Trigonal Rb3Sb2Cl9 from first principles

Rb3Sb2Cl9 was derived from Cs3Sb2Cl9 (P321) by replacing Cs by Rb.

How was it computed?
VASP relaxed the cell in PBEsol, with PBE PAW potentials (Cl, Rb_sv, Sb), a 450 eV cutoff, Gaussian smearing of 0.02 eV. That geometry also served for the hybrid PBE0@PBE (GPAW). A copy was also relaxed with the machine-learned potential PET-OMAD-S.

Computing times, on virtual CPUs of a shared Intel Xeon server
Method | k-points | One run
PBEsol (VASP) | 4×4×3 | not given
r2SCAN (VASP) | 4×4×3 | not given
PBE0@PBE (GPAW) | 2×2×2 | 2.1 min on 4 CPUs
PET-OMAD-S | n/a | under 1 s on 1 CPU
One run is the wall time to compute the 14-atom cell from scratch, at fixed geometry with those k-points, plus any analysis of its bands, orbitals and charges, which differs between methods.

A machine-learned potential finds that this structure, once disturbed, distorts and gains at least 7 meV per atom.

Where are the atoms?
{"space_group": "P321 (No. 150)", "abc_angstrom": [7.527, 7.527, 9.117], "angles": [90, 90, 120], "sites": [["Cl", "3e", 0, 0.4374, 0], ["Cl", "6g", 0.3509, 0.2165, 0.3353], ["Sb", "2d", 0.6667, 0.3333, 0.1817], ["Rb", "2d", 0.3333, 0.6667, 0.3448], ["Rb", "1a", 0, 0, 0]]}

What is known of its stability?
At 0 K, PBEsol finds it unstable, with imaginary vibration at the zone centre (down to 31i cm⁻¹).

What does the calculation predict?
Property | Method and value
Band gap (eV) | PBEsol gives 2.23, PBE0@PBE gives 3.63
Formation energy (eV/atom) | PBEsol gives −1.429, PET-OMAD-S gives −1.417
Volume per atom (Å³) | PBEsol gives 31.95, PET-OMAD-S gives 32.15
Harmonic-mean electron mass (m_e) | PBEsol gives 0.889
Harmonic-mean hole mass (m_e) | PBEsol gives 0.81
Long-wavelength refractive index | PBEsol gives 1.89

In PBEsol the gap is indirect; the valence edge is mainly Cl p and Sb s; the conduction edge is mainly Sb p and Cl p. Local-orbital LDA in the program CP2K disagrees on the harmonic-mean electron mass, giving 0.503 m_e.